Relaxed structures: Zn3PbSn2P6

In Zn3PbSn2P6, a fraction x of the P atoms was replaced by As. Every composition used one cell of 24 atoms with 12 of these sites, and the atoms and the lattice relaxed.

Zn3PbSn2As3P3 (Pmm2), relaxed in PBE (VASP):
{"group": "Pmm2", "cell": {"a": 4.158, "b": 4.159, "c": 17.471}, "sites": [["As", "1c", 0.5, 0, 0.2552], ["As", "1c", 0.5, 0, 0.5967], ["As", "1c", 0.5, 0, 0.9256], ["P", "1b", 0, 0.5, 0.0738], ["P", "1b", 0, 0.5, 0.4024], ["P", "1b", 0, 0.5, 0.7442], ["Pb", "1d", 0.5, 0.5, 0.4969], ["Sn", "1d", 0.5, 0.5, 0.1618], ["Sn", "1d", 0.5, 0.5, 0.8321], ["Zn", "1a", 0, 0, 0.0037], ["Zn", "1a", 0, 0, 0.3337], ["Zn", "1a", 0, 0, 0.6738]]}

Zn3PbSn2As6 (P-4m2), relaxed in PBE (VASP):
{"group": "P-4m2", "cell": {"a": 4.251, "c": 17.78}, "sites": [["As", "2g", 0, 0.5, 0.256], ["As", "2g", 0, 0.5, 0.5973], ["As", "2g", 0, 0.5, 0.9263], ["Pb", "1c", 0.5, 0.5, 0.5], ["Sn", "2f", 0.5, 0.5, 0.1648], ["Zn", "1a", 0, 0, 0], ["Zn", "2e", 0, 0, 0.33]]}
